Crystal record: CsCdSb (P63/mmc)

The starting structure is a calculated one from the Open Quantum Materials Database.

How was it computed?
Structure relaxed by HSE06 in the program VASP. Relaxed separately: r2SCAN (VASP).

Computing times, on virtual CPUs of a shared Intel Xeon server
Method | k-points | One run
HSE06 (VASP) | 5×5×2 | not given
r2SCAN (VASP) | 7×7×2 | not given
MGGAC (VASP) | 7×7×2 | not given
SCAN (GPAW) | 7×7×2 | 5.4 min on 2 CPUs
LC-ωPBE (VASP) | 4×4×1 | not given
One run is the wall time to compute the 6-atom cell from scratch, at fixed geometry with those k-points, plus any analysis of its bands, orbitals and charges, which differs between methods. Semilocal runs correct the energies, forces and stresses of HSE06 (VASP) for a coarse k-mesh, and a single run's time leaves them out.

Spin-orbit coupling is left out of the properties listed below, though the crystal holds Sb.

Where are the atoms?
The crystal is hexagonal (P63/mmc). Its primitive cell in JSON:
{"lattice_angstrom": [[4.8754, 0.0, 0.0], [-2.4377, 4.2222, 0.0], [0.0, 0.0, 12.0016]], "species": ["Cd", "Cd", "Sb", "Sb", "Cs", "Cs"], "fractional": [[0.3333, 0.6667, 0.25], [0.6667, 0.3333, 0.75], [0.3333, 0.6667, 0.75], [0.6667, 0.3333, 0.25], [0.0, 0.0, 0.0], [0.0, 0.0, 0.5]]}

What does the calculation predict?
Band gap (eV): HSE06 gives 0.64, r2SCAN gives 0.40
Formation energy (eV/atom): HSE06 gives −0.476, r2SCAN gives −0.530
Volume per atom (Å³): HSE06 gives 41.18, r2SCAN gives 40.89

In HSE06 the gap is direct; the valence edge is mainly Sb p; the conduction edge is mainly Sb s and Cd s. LC-ωPBE typically makes a semiconductor's gap 4.5 eV too wide. The hybrid LC-ωPBE in the program VASP disagrees on the band gap, giving 4.86 eV. MGGAC in the program VASP disagrees on the band gap, giving 1.09 eV.

What has been measured?
A sample of this composition has been made, with a cell that fits P4/nmm (Owens-Baird et al., 2020).

What is known of its stability?
At 0 K, PBEsol in the program Quantum ESPRESSO finds no imaginary vibration at the zone centre.